Relaxed structures: MnFeZrGe2

Hydrostatic pressure was applied to MnFeZrGe2. The atoms and the lattice relaxed at each pressure.

MnFeZrGe2 (I-4m2), at 1.5 GPa, spin-polarized, relaxed in PBEsol (GPAW):
{"group": "I-4m2", "cell": {"a": 3.736, "c": 10.535}, "sites": [["Fe", "2d", 0, 0.5, 0.75], ["Ge", "4e", 0, 0, 0.3853], ["Mn", "2c", 0, 0.5, 0.25], ["Zr", "2a", 0, 0, 0]]}

MnFeZrGe2 (I-4m2), at 3 GPa, spin-polarized, relaxed in PBEsol (GPAW):
{"group": "I-4m2", "cell": {"a": 3.726, "c": 10.502}, "sites": [["Fe", "2d", 0, 0.5, 0.75], ["Ge", "4e", 0, 0, 0.3853], ["Mn", "2c", 0, 0.5, 0.25], ["Zr", "2a", 0, 0, 0]]}

MnFeZrGe2 (I-4m2), at 6 GPa, spin-polarized, relaxed in PBEsol (GPAW):
{"group": "I-4m2", "cell": {"a": 3.706, "c": 10.442}, "sites": [["Fe", "2d", 0, 0.5, 0.75], ["Ge", "4e", 0, 0, 0.3855], ["Mn", "2c", 0, 0.5, 0.25], ["Zr", "2a", 0, 0, 0]]}
